Relaxed structures: In3GaSe4

A uniaxial stress strained In3GaSe4 along [1-100]. Positive strain is tensile. The atoms and the rest of the lattice relaxed, so that the only stress is the imposed one.

In3GaSe4 (P3m1), -0.75% uniaxial strain along [1-100], relaxed in PBE+D3(BJ) (VASP):
{"group": "Cm", "cell": {"a": 6.811, "b": 3.97, "c": 16.627, "beta": 90.05}, "sites": [["Ga", "2a", 0.0006, 0, 0.6664], ["In", "2a", 0.3327, 0, 0.335], ["In", "2a", 0.3336, 0, 0.1673], ["In", "2a", 0.5, 0.5, 0.8244], ["Se", "2a", 0.3345, 0, 0.5999], ["Se", "2a", 0.3349, 0, 0.9045], ["Se", "2a", 0.4983, 0.5, 0.4154], ["Se", "2a", 0.4987, 0.5, 0.0871]]}

In3GaSe4 (P3m1), +0.75% uniaxial strain along [1-100], relaxed in PBE+D3(BJ) (VASP):
{"group": "Cm", "cell": {"a": 6.914, "b": 3.954, "c": 16.57, "beta": 90.01}, "sites": [["Ga", "2a", 0.0004, 0, 0.6662], ["In", "2a", 0.1666, 0.5, 0.3353], ["In", "2a", 0.1668, 0.5, 0.1669], ["In", "2a", 0.4998, 0.5, 0.8248], ["Se", "2a", 0.1677, 0.5, 0.6001], ["Se", "2a", 0.1678, 0.5, 0.9044], ["Se", "2a", 0.4987, 0.5, 0.4152], ["Se", "2a", 0.4988, 0.5, 0.0872]]}

In3GaSe4 (P3m1), +1.5% uniaxial strain along [1-100], relaxed in PBE+D3(BJ) (VASP):
{"group": "Cm", "cell": {"a": 6.965, "b": 3.947, "c": 16.54, "beta": 90.03}, "sites": [["Ga", "2a", 0.0009, 0, 0.6661], ["In", "2a", 0.1664, 0.5, 0.3355], ["In", "2a", 0.1669, 0.5, 0.1667], ["In", "2a", 0.4997, 0.5, 0.825], ["Se", "2a", 0.1687, 0.5, 0.6001], ["Se", "2a", 0.169, 0.5, 0.9043], ["Se", "2a", 0.4974, 0.5, 0.4151], ["Se", "2a", 0.4976, 0.5, 0.0872]]}

In3GaSe4 (P3m1), +1.5% uniaxial strain along [1-100], other dimensions held, relaxed in PBE+D3(BJ) (VASP):
{"group": "Cm", "cell": {"a": 6.965, "b": 3.962, "c": 16.6, "beta": 90.0}, "sites": [["Ga", "2a", 0.0006, 0, 0.6663], ["In", "2a", 0.1666, 0.5, 0.3353], ["In", "2a", 0.1669, 0.5, 0.1669], ["In", "2a", 0.4997, 0.5, 0.8248], ["Se", "2a", 0.1683, 0.5, 0.6007], ["Se", "2a", 0.1684, 0.5, 0.9037], ["Se", "2a", 0.498, 0.5, 0.4145], ["Se", "2a", 0.4982, 0.5, 0.0879]]}
